Crystal record: Nb2MoWS10 (P-4m2)

Nb2MoWS10 was built from VMoO5 (P4/n) by replacing V by Nb, then replacing 50% of the Mo by W in an ordered pattern, then replacing O by S.

Method
Structure relaxed by r2SCAN in the program VASP. Relaxed separately: PBEsol (VASP) and the machine-learned potential PET-OMAD-S.

Computing times, on virtual CPUs of a shared Intel Xeon server
Method | k-points | One run
r2SCAN (VASP) | 4×4×7 | not given
r2SCAN (GPAW) | 4×4×7 | 7.8 min on 8 CPUs
PBEsol (VASP) | 4×4×7 | not given
SCAN (VASP) | 4×4×7 | not given
mBEEF (VASP) | 4×4×7 | not given
PET-OMAD-S | n/a | under 1 s on 1 CPU
One run is the wall time to compute the 14-atom cell from scratch, at fixed geometry with those k-points, plus any analysis of its bands, orbitals and charges, which differs between methods.

A machine-learned potential finds that this structure, once disturbed, distorts and gains at least 7 meV per atom. The formation energy's elemental references include the S8 molecule. The density of states is a broadened average over interpolated bands, and can be 20% or more from the value at the Fermi level itself.

Properties
Formation energy (eV/atom): r2SCAN gives −0.553, PBEsol gives −0.414
Volume per atom (Å³): r2SCAN gives 25.80, PBEsol gives 24.28, PET-OMAD-S gives 24.37
Bulk modulus (GPa): PET-OMAD-S gives 52
Density of states within 0.4 eV of E_F (states/eV per atom): r2SCAN gives 0.37, PBEsol gives 0.38

It has no band gap in r2SCAN, and the states at the Fermi level are mainly Nb d and Mo d. With 5×5×9 k-points in place of 4×4×7, r2SCAN gives a density of states within 0.4 eV of E_F of 0.33 states/eV per atom. The hybrid HSE06 in the program VASP has no result, as it failed a test of convergence.

Stability
At 0 K, PET-OMAD-S finds it unstable, with imaginary vibration at the zone centre (down to 53i cm⁻¹).

Structure
Tetragonal, P-4m2 (No. 115), with a = 8.348 Å, c = 5.184 Å
S 2g (0, 1/2, 0.264), 4k (1/2, 0.292, 0.257), 4j (0.210, 0, 0.254)
Nb 2g (1/2, 0, 0.315)
W 1b (1/2, 1/2, 0)
Mo 1a (0, 0, 0)